Relaxed structures: PtSn

Films of PtSn with (10-10) faces were cut to different thicknesses. Each has the bulk's composition, and bare surfaces. The in-plane lattice was held at the bulk's, and all atoms relaxed.

The (10-10) surface of PtSn (P63/mmc), 3.6 Å film, relaxed in PBEsol (GPAW):
4
Lattice="4.1174 0 0 0 5.4436 0 0 0 15.3815" pbc="T T F"
Sn 0 1.361 6.759
Pt 2.059 0 7.691
Pt 2.059 2.722 7.691
Sn 0 4.083 8.623

The (10-10) surface of PtSn (P63/mmc), 7.1 Å film, relaxed in PBEsol (GPAW):
8
Lattice="4.1174 0 0 0 5.4436 0 0 0 18.9536" pbc="T T F"
Sn 0 1.361 6.704
Pt 2.059 0.005 7.809
Pt 2.059 2.717 7.809
Sn 0 4.083 8.809
Sn 2.059 1.361 10.144
Pt 0 2.727 11.145
Pt 0 5.438 11.145
Sn 2.059 4.083 12.25

The (10-10) surface of PtSn (P63/mmc), 10.7 Å film, relaxed in PBEsol (GPAW):
12
Lattice="4.1174 0 0 0 5.4436 0 0 0 22.5258" pbc="T T F"
Sn 0 1.361 6.644
Pt 2.059 2.731 7.77
Pt 2.059 5.434 7.77
Sn 0 4.083 8.88
Sn 2.059 1.361 10.078
Pt 0 0 11.263
Pt 0 2.722 11.263
Sn 2.059 4.083 12.448
Sn 0 1.361 13.645
Pt 2.059 0.01 14.756
Pt 2.059 2.712 14.756
Sn 0 4.083 15.881

The (10-10) surface of PtSn (P63/mmc), 14.3 Å film, relaxed in PBEsol (GPAW):
16
Lattice="4.1174 0 0 0 5.4436 0 0 0 26.098" pbc="T T F"
Sn 0 1.361 6.711
Pt 2.059 2.729 7.799
Pt 2.059 5.436 7.799
Sn 0 4.083 8.873
Sn 2.059 1.361 10.118
Pt 0 2.73 11.269
Pt 0 5.436 11.269
Sn 2.059 4.083 12.463
Sn 0 1.361 13.635
Pt 2.059 0.008 14.829
Pt 2.059 2.714 14.829
Sn 0 4.083 15.98
Sn 2.059 1.361 17.225
Pt 0 0.008 18.299
Pt 0 2.714 18.299
Sn 2.059 4.083 19.387
